Relaxed structures: TiSnS2Se2

A uniaxial stress strained TiSnS2Se2 along [010]. Positive strain is tensile. Indices refer to the conventional cell of the ordered crystal (Cm). The atoms and the rest of the lattice relaxed, so that the only stress is the imposed one.

TiSnS2Se2 (Cm), relaxed in r2SCAN+D3(BJ) (our DFT code):
{"group": "Cm", "cell": {"a": 13.572, "b": 3.586, "c": 6.413, "beta": 117.8}, "sites": [["S", "2a", 0.1194, 0.5, 0.9459], ["S", "2a", 0.1197, 0, 0.4585], ["Se", "2a", 0.3727, 0, 0.0673], ["Se", "2a", 0.3764, 0.5, 0.5226], ["Sn", "2a", 0.4939, 0.5, 0.9864], ["Ti", "2a", 0.0179, 0.5, 0.5194]]}

TiSnS2Se2 (Cm), relaxed in rVV10 (our DFT code):
{"group": "Cm", "cell": {"a": 13.659, "b": 3.624, "c": 6.597, "beta": 118.79}, "sites": [["S", "2a", 0.1189, 0.5, 0.9427], ["S", "2a", 0.1249, 0, 0.4677], ["Se", "2a", 0.3702, 0, 0.0803], ["Se", "2a", 0.3735, 0.5, 0.5116], ["Sn", "2a", 0.4871, 0.5, 0.9736], ["Ti", "2a", 0.0255, 0.5, 0.5241]]}

TiSnS2Se2 (Cm), relaxed in HSE06+D3(BJ) (our DFT code):
{"group": "Cm", "cell": {"a": 13.038, "b": 3.569, "c": 6.3, "beta": 117.88}, "sites": [["S", "2a", 0.1241, 0, 0.464], ["S", "2a", 0.1245, 0.5, 0.952], ["Se", "2a", 0.3686, 0, 0.0595], ["Se", "2a", 0.372, 0.5, 0.5187], ["Sn", "2a", 0.4949, 0.5, 0.988], ["Ti", "2a", 0.0159, 0.5, 0.5178]]}

TiSnS2Se2 (Cm), relaxed in rev-vdW-DF2 (CP2K):
{"group": "Cm", "cell": {"a": 13.611, "b": 3.6, "c": 6.546, "beta": 118.74}, "sites": [["S", "2a", 0.3752, 0.5, 0.2199], ["S", "2a", 0.3802, 0, 0.7009], ["Se", "2a", 0.1263, 0, 0.7639], ["Se", "2a", 0.1304, 0.5, 0.3415], ["Sn", "2a", 0.0122, 0, 0.9998], ["Ti", "2a", 0.4757, 0, 0.4741]]}

TiSnS2Se2 (Cm), -0.8% uniaxial strain along [010], relaxed in r2SCAN+D3(BJ) (our DFT code):
{"group": "Cm", "cell": {"a": 13.629, "b": 3.557, "c": 6.429, "beta": 118.01}, "sites": [["S", "2a", 0.1194, 0.5, 0.946], ["S", "2a", 0.1198, 0, 0.459], ["Se", "2a", 0.3728, 0, 0.0675], ["Se", "2a", 0.3762, 0.5, 0.5222], ["Sn", "2a", 0.494, 0.5, 0.9861], ["Ti", "2a", 0.0178, 0.5, 0.5192]]}

TiSnS2Se2 (Cm), -0.8% uniaxial strain along [010], relaxed in rVV10 (our DFT code):
{"group": "Cm", "cell": {"a": 13.696, "b": 3.595, "c": 6.61, "beta": 118.83}, "sites": [["S", "2a", 0.119, 0.5, 0.2949], ["S", "2a", 0.125, 0, 0.7818], ["Se", "2a", 0.3704, 0, 0.6602], ["Se", "2a", 0.3733, 0.5, 0.2352], ["Sn", "2a", 0.4871, 0.5, 0.0014], ["Ti", "2a", 0.0252, 0.5, 0.5264]]}

TiSnS2Se2 (Cm), -0.8% uniaxial strain along [010], relaxed in HSE06+D3(BJ) (our DFT code):
{"group": "Cm", "cell": {"a": 13.086, "b": 3.54, "c": 6.313, "beta": 118.04}, "sites": [["S", "2a", 0.1242, 0, 0.4644], ["S", "2a", 0.1246, 0.5, 0.952], ["Se", "2a", 0.3686, 0, 0.0597], ["Se", "2a", 0.3718, 0.5, 0.5185], ["Sn", "2a", 0.495, 0.5, 0.9879], ["Ti", "2a", 0.0158, 0.5, 0.5175]]}

TiSnS2Se2 (Cm), -0.8% uniaxial strain along [010], relaxed in rev-vdW-DF2 (CP2K):
{"group": "Cm", "cell": {"a": 13.618, "b": 3.57, "c": 6.563, "beta": 118.66}, "sites": [["S", "2a", 0.12, 0.5, 0.2987], ["S", "2a", 0.1252, 0, 0.7794], ["Se", "2a", 0.3699, 0, 0.6595], ["Se", "2a", 0.3732, 0.5, 0.2358], ["Sn", "2a", 0.4878, 0.5, 0.0013], ["Ti", "2a", 0.0239, 0.5, 0.5253]]}

TiSnS2Se2 (Cm), -1.6% uniaxial strain along [010], relaxed in r2SCAN+D3(BJ) (our DFT code):
{"group": "Cm", "cell": {"a": 13.664, "b": 3.528, "c": 6.443, "beta": 118.03}, "sites": [["S", "2a", 0.1195, 0.5, 0.2932], ["S", "2a", 0.1199, 0, 0.7805], ["Se", "2a", 0.3728, 0, 0.6777], ["Se", "2a", 0.3759, 0.5, 0.2299], ["Sn", "2a", 0.4943, 0.5, 0.0024], ["Ti", "2a", 0.0176, 0.5, 0.5163]]}

TiSnS2Se2 (Cm), -1.6% uniaxial strain along [010], relaxed in rVV10 (our DFT code):
{"group": "Cm", "cell": {"a": 13.708, "b": 3.566, "c": 6.625, "beta": 118.75}, "sites": [["S", "2a", 0.3749, 0.5, 0.2184], ["S", "2a", 0.3808, 0, 0.7051], ["Se", "2a", 0.127, 0, 0.7651], ["Se", "2a", 0.1295, 0.5, 0.3393], ["Sn", "2a", 0.0128, 0, 0.9979], ["Ti", "2a", 0.4751, 0, 0.4742]]}

TiSnS2Se2 (Cm), -1.6% uniaxial strain along [010], relaxed in HSE06+D3(BJ) (our DFT code):
{"group": "Cm", "cell": {"a": 13.135, "b": 3.512, "c": 6.325, "beta": 118.21}, "sites": [["S", "2a", 0.1244, 0, 0.4646], ["S", "2a", 0.1248, 0.5, 0.952], ["Se", "2a", 0.3686, 0, 0.06], ["Se", "2a", 0.3715, 0.5, 0.5183], ["Sn", "2a", 0.4951, 0.5, 0.9877], ["Ti", "2a", 0.0156, 0.5, 0.5174]]}

TiSnS2Se2 (Cm), -1.6% uniaxial strain along [010], relaxed in rev-vdW-DF2 (CP2K):
{"group": "Cm", "cell": {"a": 13.627, "b": 3.541, "c": 6.576, "beta": 118.55}, "sites": [["S", "2a", 0.1202, 0.5, 0.2986], ["S", "2a", 0.1253, 0, 0.7794], ["Se", "2a", 0.3699, 0, 0.6597], ["Se", "2a", 0.373, 0.5, 0.2356], ["Sn", "2a", 0.4878, 0.5, 0.0019], ["Ti", "2a", 0.0238, 0.5, 0.5247]]}

TiSnS2Se2 (Cm), -2.4% uniaxial strain along [010], relaxed in r2SCAN+D3(BJ) (our DFT code):
{"group": "Cm", "cell": {"a": 13.673, "b": 3.499, "c": 6.458, "beta": 117.85}, "sites": [["S", "2a", 0.1196, 0.5, 0.2934], ["S", "2a", 0.1199, 0, 0.7805], ["Se", "2a", 0.3728, 0, 0.6775], ["Se", "2a", 0.3758, 0.5, 0.2297], ["Sn", "2a", 0.4946, 0.5, 0.0029], ["Ti", "2a", 0.0174, 0.5, 0.5161]]}

TiSnS2Se2 (Cm), -2.4% uniaxial strain along [010], relaxed in rVV10 (our DFT code):
{"group": "Cm", "cell": {"a": 13.719, "b": 3.537, "c": 6.64, "beta": 118.66}, "sites": [["S", "2a", 0.1195, 0.5, 0.295], ["S", "2a", 0.1252, 0, 0.7815], ["Se", "2a", 0.3706, 0, 0.6611], ["Se", "2a", 0.3728, 0.5, 0.2346], ["Sn", "2a", 0.4874, 0.5, 0.0028], ["Ti", "2a", 0.0246, 0.5, 0.5251]]}

TiSnS2Se2 (Cm), -2.4% uniaxial strain along [010], relaxed in HSE06+D3(BJ) (our DFT code):
{"group": "Cm", "cell": {"a": 13.186, "b": 3.483, "c": 6.341, "beta": 118.42}, "sites": [["S", "2a", 0.1245, 0, 0.4648], ["S", "2a", 0.1248, 0.5, 0.9519], ["Se", "2a", 0.3685, 0, 0.0605], ["Se", "2a", 0.3713, 0.5, 0.518], ["Sn", "2a", 0.4951, 0.5, 0.9873], ["Ti", "2a", 0.0157, 0.5, 0.5174]]}

TiSnS2Se2 (Cm), -2.4% uniaxial strain along [010], relaxed in rev-vdW-DF2 (CP2K):
{"group": "Cm", "cell": {"a": 13.635, "b": 3.512, "c": 6.589, "beta": 118.42}, "sites": [["S", "2a", 0.1204, 0.5, 0.2987], ["S", "2a", 0.1253, 0, 0.7794], ["Se", "2a", 0.3699, 0, 0.66], ["Se", "2a", 0.3728, 0.5, 0.2353], ["Sn", "2a", 0.4881, 0.5, 0.0025], ["Ti", "2a", 0.0234, 0.5, 0.524]]}

TiSnS2Se2 (Cm), -2.4% uniaxial strain along [010], other dimensions held, relaxed in r2SCAN+D3(BJ) (our DFT code):
{"group": "Cm", "cell": {"a": 13.571, "b": 3.499, "c": 6.414, "beta": 117.82}, "sites": [["S", "2a", 0.1209, 0.5, 0.9446], ["S", "2a", 0.121, 0, 0.4581], ["Se", "2a", 0.3715, 0, 0.0687], ["Se", "2a", 0.3746, 0.5, 0.5234], ["Sn", "2a", 0.495, 0.5, 0.9875], ["Ti", "2a", 0.0169, 0.5, 0.5178]]}

TiSnS2Se2 (Cm), -2.4% uniaxial strain along [010], other dimensions held, relaxed in rVV10 (our DFT code):
{"group": "Cm", "cell": {"a": 13.659, "b": 3.537, "c": 6.596, "beta": 118.76}, "sites": [["S", "2a", 0.1205, 0.5, 0.9435], ["S", "2a", 0.1258, 0, 0.467], ["Se", "2a", 0.3693, 0, 0.0796], ["Se", "2a", 0.3721, 0.5, 0.5124], ["Sn", "2a", 0.4881, 0.5, 0.9742], ["Ti", "2a", 0.0241, 0.5, 0.5233]]}

TiSnS2Se2 (Cm), -2.4% uniaxial strain along [010], other dimensions held, relaxed in HSE06+D3(BJ) (our DFT code):
{"group": "Cm", "cell": {"a": 13.043, "b": 3.483, "c": 6.298, "beta": 117.86}, "sites": [["S", "2a", 0.1253, 0, 0.4638], ["S", "2a", 0.1261, 0.5, 0.9506], ["Se", "2a", 0.3676, 0, 0.0605], ["Se", "2a", 0.3703, 0.5, 0.5199], ["Sn", "2a", 0.496, 0.5, 0.989], ["Ti", "2a", 0.0148, 0.5, 0.5162]]}

TiSnS2Se2 (Cm), -2.4% uniaxial strain along [010], other dimensions held, relaxed in rev-vdW-DF2 (CP2K):
{"group": "Cm", "cell": {"a": 13.606, "b": 3.512, "c": 6.558, "beta": 118.76}, "sites": [["S", "2a", 0.1214, 0.5, 0.9411], ["S", "2a", 0.1259, 0, 0.4692], ["Se", "2a", 0.3688, 0, 0.0803], ["Se", "2a", 0.3722, 0.5, 0.512], ["Sn", "2a", 0.4886, 0.5, 0.9754], ["Ti", "2a", 0.0231, 0.5, 0.522]]}
